Crystal record: Y3TiB8 (P6/mmm)

Y3TiB8 was built from YB2 (P6/mmm) by replacing 25% of the Y by Ti in an ordered pattern.

How was it computed?
We optimised the atoms and lattice with plane-wave r2SCAN in VASP, keeping the symmetry. For comparison we relaxed it with PBEsol (VASP).

Computing times, on virtual CPUs of a shared Intel Xeon server
Method | k-points | One run
r2SCAN (VASP) | 9×6×6 | not given
PBEsol (VASP) | 9×6×6 | not given
MS-B86bl (VASP) | 9×6×6 | not given
PBEsol+DMFT (w2dynamics) | 12×8×8 | 6.5 min on 8 CPUs
One run is the wall time to compute the 12-atom cell from scratch, at fixed geometry with those k-points, plus any analysis of its bands, orbitals and charges, which differs between methods. DMFT's k-points and times are for primitive cells, which can have fewer atoms, and one run covers its bands and all the iterations of its loop.

The thermal expansion is from quasi-harmonic theory to first order, for the perfect crystal. Against 74 measured crystals, r2SCAN's mean coefficient was typically 10% off, and one time in ten 30% or more. PBEsol's was no worse, at 9% and 21%. The phonons were computed in supercells, with k-meshes of their own and a smearing of 0.3 eV. The learned potential's expansion is only a rough guide: typically 10% off PBEsol's, and at times a third or more. A metal's electrons add a small part, which the learned potential leaves out. The heat capacity is that of harmonic phonons and any free electrons at the static lattice, with the work of expansion. Against 65 measured crystals, the heat capacity in r2SCAN or PBEsol was typically 1.5% off, and one time in ten 5% or more.

What does the calculation predict?
Property | Method and value
Formation energy (eV/atom) | r2SCAN gives −0.689, PBEsol gives −0.683
Volume per atom (Å³) | r2SCAN gives 11.27, PBEsol gives 10.97
Mean linear thermal expansion coefficient at 300 K (10⁻⁶/K) | r2SCAN gives 6.39, PBEsol gives 6.20
Heat capacity at constant pressure at 300 K (J/(K·mol of atoms)) | r2SCAN gives 17.6, PBEsol gives 17.5

It has no band gap in r2SCAN, and the states at the Fermi level are mainly Y d, Ti d and B p. Dynamical mean-field theory (PBEsol+DMFT in w2dynamics; U = 3.7 eV and J = 0.57 eV on Ti d) describes the paramagnet at 600 K. Such results depend on U and J. The paramagnet is a Fermi liquid. It has a mass enhancement of 1.1 and no large unscreened d moment.

What is known of its stability?
At 0 K, r2SCAN finds no imaginary vibration at the zone centre. Its r2SCAN energy of mixing from YB2 and TiB2 in the P6/mmm structure is +72 meV/atom.

Where are the atoms?
data_Y3TiB8
_symmetry_space_group_name_H-M 'P6/mmm'
_symmetry_Int_Tables_number 191
_cell_length_a 6.486
_cell_length_b 6.486
_cell_length_c 3.71
_cell_angle_alpha 90
_cell_angle_beta 90
_cell_angle_gamma 120
loop_
_atom_site_label
_atom_site_fract_x
_atom_site_fract_y
_atom_site_fract_z
B1 0.159 0.318 0.5
B2 0.3333 0.6667 0.5
Ti1 0 0 0
Y1 0 0.5 0